Relaxed structures: NiS

Films of NiS with (11-20) faces were cut to different thicknesses. Each has the bulk's composition, and bare surfaces. The in-plane lattice was held at the bulk's, and all atoms relaxed.

The (11-20) surface of NiS (R3m), 4.7 Å film, relaxed in r2SCAN (VASP):
6
Lattice="3.1254 0 0 -1.0418 5.4868 0 0 0 16.1732" pbc="T T F"
S 1.073 3.599 6.41
Ni 2.593 2.091 6.896
S 0.956 0.897 8.087
Ni -0.397 4.183 8.087
Ni 2.593 2.091 9.277
S 1.073 3.599 9.763

The (11-20) surface of NiS (R3m), 9.4 Å film, relaxed in r2SCAN (VASP):
12
Lattice="3.1254 0 0 -1.0418 5.4868 0 0 0 20.8794" pbc="T T F"
S 0.943 3.528 6.342
Ni 2.47 2.049 6.91
S 0.877 0.879 7.89
Ni -0.395 4.177 8.066
Ni -0.314 2.106 9.399
S 1.184 3.721 9.629
S 0.142 0.978 11.25
Ni 0.728 4.85 11.48
Ni 1.689 1.434 12.814
S 1.919 3.622 12.99
Ni 0.387 4.792 13.969
S -0.099 0.785 14.537

The (11-20) surface of NiS (R3m), 14.1 Å film, relaxed in r2SCAN (VASP):
18
Lattice="3.1254 0 0 -1.0418 5.4868 0 0 0 25.5856" pbc="T T F"
S 0.868 3.521 6.318
Ni 2.398 2.047 6.876
S 0.809 0.869 7.845
Ni -0.444 4.174 8.062
Ni -0.373 2.09 9.358
S 1.132 3.699 9.613
S 0.104 0.944 11.195
Ni 0.698 4.787 11.534
Ni 1.734 1.455 12.793
S 2.18 3.666 12.793
Ni 0.698 4.787 14.052
S 0.104 0.944 14.391
S 1.132 3.699 15.972
Ni -0.373 2.09 16.228
Ni -0.444 4.174 17.524
S 0.809 0.869 17.74
Ni 2.398 2.047 18.709
S 0.868 3.521 19.268

The (11-20) surface of NiS (R3m), 18.8 Å film, relaxed in r2SCAN (VASP):
24
Lattice="3.1254 0 0 -1.0418 5.4868 0 0 0 30.2917" pbc="T T F"
S 0.859 3.523 6.294
Ni 2.388 2.044 6.849
S 0.798 0.868 7.827
Ni -0.472 4.171 8.03
Ni 2.716 2.085 9.331
S 1.096 3.695 9.584
S 0.065 0.941 11.172
Ni 0.659 4.781 11.505
Ni 1.695 1.451 12.778
S 2.14 3.657 12.76
Ni 0.651 4.775 14.014
S 0.061 0.929 14.368
S 1.102 3.673 15.923
Ni 2.735 2.032 16.278
S 1.098 0.913 17.532
Ni -0.389 4.194 17.513
Ni -0.382 2.038 18.787
S 1.107 3.684 19.12
S 0.054 0.952 20.708
Ni 0.632 4.828 20.961
Ni 1.611 1.428 22.262
S 1.839 3.612 22.465
Ni 0.305 4.788 23.442
S 2.943 0.779 23.998
